Relaxed structures: Pd3Ni3Si2

In Pd3Ni3Si2, every Ni atom was replaced by Co, Cu or Pt. Each began in the structure of Pd3Ni3Si2, and the atoms and the lattice relaxed within its symmetry.

Pd3Pt3Si2 (Pmmm), held on the lattice of Pd3Ni3Si2, relaxed in PBEsol (Quantum ESPRESSO):
{"group": "Pmmm", "cell": {"a": 3.598, "b": 3.68, "c": 7.377}, "sites": [["Pd", "1b", 0.5, 0, 0], ["Pd", "2t", 0.5, 0.5, 0.2489], ["Pt", "1d", 0.5, 0, 0.5], ["Pt", "1e", 0, 0.5, 0], ["Pt", "1g", 0, 0.5, 0.5], ["Si", "2q", 0, 0, 0.2481]]}
